Zr2W3Al (R-3m)

This crystal was modelled from Zr2V3Al (R-3m) by replacing V by W.

We optimised the atoms and lattice with plane-wave r2SCAN in our DFT code, keeping the symmetry. For comparison we relaxed it with PBEsol (our DFT code).

Computing times, on virtual CPUs of a shared AMD EPYC server
Method | k-points | One run
r2SCAN (our DFT code) | 10×10×10 | 83 s on 1 CPU
PBEsol (our DFT code) | 10×10×10 | 53 s on 1 CPU
r2SCAN+SOC (our DFT code) | 10×10×10 | 2.3 min on 2 CPUs
HSE06 (our DFT code) | 8×8×8 | 86 s on 6 CPUs
RPA@r2SCAN (VASP) | n/a | not given
One run is the wall time to compute the 6-atom cell from scratch, at fixed geometry with those k-points, plus any analysis of its bands, orbitals and charges, which differs between methods. The RPA's time for a cell covers about twenty starts of its program, on the primitive cell and several k-meshes, which count as one run.

The plasma energy is the unscreened one, from the bands' slopes on the Fermi surface, which was sampled on a fine grid of its own, and not on the k-mesh. It is not the plasmon's energy, which is shifted by transitions between bands. Among metals that have been measured, Drude fits to optical data mostly come within 10% of such values for simple and noble metals. They are up to about 40% lower for transition metals and their compounds, and lower still for strongly correlated ones. The mean over directions is a root mean square. Spin-orbit coupling can matter with W: in tests on metals with 5d elements, it lowered the plasma energy by 5% typically and 17% at most. The resistivity is only the part that phonons cause in a perfect, ordered crystal, by the Boltzmann equation with harmonic phonons and no thermal expansion. In tests, half of 74 compounds measured 1.1 to 2 times r2SCAN's value, or 1.2 to 2.1 times PBEsol's, in part from their defects. A quarter measured more, carbides often several times as much, and a few about a third less than was computed. Spin-orbit coupling is left out, and can matter with W: in tests with Ta, W, Re, Ir and Pt, leaving it out put the resistivity 4 to 36% low. The mean over directions is the inverse of the mean conductivity, and is near a polycrystal's value.

Property | Method and value
Formation energy (eV/atom) | r2SCAN gives −0.176, PBEsol gives −0.170
Volume per atom (Å³) | r2SCAN gives 18.13, PBEsol gives 17.76
Resistivity from phonons at 300 K (mean over directions), in μΩ cm | r2SCAN gives 29.1, PBEsol gives 26.6
Drude plasma energy (mean over directions), in eV | r2SCAN gives 4.82, PBEsol gives 4.76

It has no band gap in r2SCAN, and the states at the Fermi level are mainly Zr d and W d. It has none in HSE06 either.

At 0 K, r2SCAN finds no imaginary vibration in a supercell of 48 atoms. The RPA's numerical error is about 5 meV per atom in a crystal with a clear gap and 15 in one without, or at times three times that, so it doesn't resolve smaller differences. In RPA@r2SCAN (VASP), at the r2SCAN geometry, this crystal's formation energy from the elements is −0.138 eV/atom.

Trigonal, R-3m (No. 166, hexagonal axes), with a = 5.279 Å, c = 13.518 Å
Al 3a (0, 0, 0)
W 9d (0, 1/2, 1/2)
Zr 6c (0, 0, 0.3771)